Relaxed structures: Cd2SeTe

In Cd2SeTe, every Cd atom was replaced by Zn, Hg or Pb. Each began in the structure of Cd2SeTe, and the atoms and the lattice relaxed within its symmetry.

Hg2SeTe (P-4m2), relaxed in PBE (VASP):
{"group": "P-4m2", "cell": {"a": 4.58, "c": 6.446}, "sites": [["Hg", "2g", 0, 0.5, 0.2354], ["Se", "1b", 0.5, 0.5, 0], ["Te", "1d", 0, 0, 0.5]]}

Pb2SeTe (P-4m2), unstable to distortion according to a learned potential, relaxed in PBE (VASP):
{"group": "P-4m2", "cell": {"a": 5.033, "c": 7.093}, "sites": [["Pb", "2g", 0, 0.5, 0.2281], ["Se", "1b", 0.5, 0.5, 0], ["Te", "1d", 0, 0, 0.5]]}

Hg2SeTe (P-4m2), held on the lattice of Cd2SeTe, relaxed in PBE (VASP):
{"group": "P-4m2", "cell": {"a": 4.542, "c": 6.39}, "sites": [["Hg", "2g", 0, 0.5, 0.2351], ["Se", "1b", 0.5, 0.5, 0], ["Te", "1d", 0, 0, 0.5]]}
